Triclinic Mo2O2ICl7 from first principles

This crystal was built from MoOCl4 (I4) by replacing 12.5% of the Cl by I in an ordered pattern.

Method
The geometry is from r2SCAN+rVV10 (VASP, 520 eV cutoff). Single-point runs followed with the hybrid HSE06 (VASP) and mTASK (VASP). Values from rev-vdW-DF2 (VASP) follow a separate relaxation.

Computing times, on virtual CPUs of a shared Intel Xeon server
Method | k-points | One run
r2SCAN+rVV10 (VASP) | 5×5×4 | 3.3 min on 8 CPUs
rev-vdW-DF2 (VASP) | 5×5×4 | 2.5 min on 8 CPUs
mTASK (VASP) | 5×5×4 | 4.3 min on 4 CPUs
HSE06 (VASP) | 3×3×3 | 11 min on 16 CPUs
One run is the wall time to compute the 12-atom cell from scratch, at fixed geometry with those k-points, plus any analysis of its bands, orbitals and charges, which differs between methods.

Spin-orbit coupling is left out of the properties listed below, though the crystal holds I. The formation energy's elemental references include the I2 molecule. mTASK is a more strongly nonlocal form of the meta-GGA TASK, made for the gaps of low-dimensional materials.

Properties
Method | Band gap (eV) | Formation energy (eV/atom) | Volume per atom (Å³) | Harmonic-mean electron mass (m_e)
r2SCAN+rVV10 | 0.77 | −1.265 | 24.14 | 1.438
HSE06 | 1.25 | n/a | n/a | n/a
rev-vdW-DF2 | 0.60 | −1.214 | 24.05 | 1.262
mTASK | 0.97 | n/a | n/a | 1.715

In r2SCAN+rVV10 the gap is direct in this ordered cell; the valence edge is mainly I p and Cl p; the conduction edge is mainly Mo d.

Structure
data_Mo2O2ICl7
_symmetry_space_group_name_H-M 'P1'
_symmetry_Int_Tables_number 1
_cell_length_a 6.286
_cell_length_b 6.496
_cell_length_c 7.935
_cell_angle_alpha 70.82
_cell_angle_beta 71.28
_cell_angle_gamma 82.12
loop_
_atom_site_label
_atom_site_fract_x
_atom_site_fract_y
_atom_site_fract_z
O1 0.0125 0.0005 0.2845
O2 0.9914 0.9901 0.7931
I1 0.7826 0.3717 0.0059
Cl1 0.808 0.3241 0.5058
Cl2 0.335 0.167 0.9061
Cl3 0.3258 0.179 0.428
Cl4 0.1966 0.6646 0.0874
Cl5 0.1958 0.6718 0.5861
Cl6 0.6717 0.8234 0.6646
Cl7 0.6747 0.818 0.1906
Mo1 0.0029 0.992 0.0038
Mo2 0.003 0.9977 0.502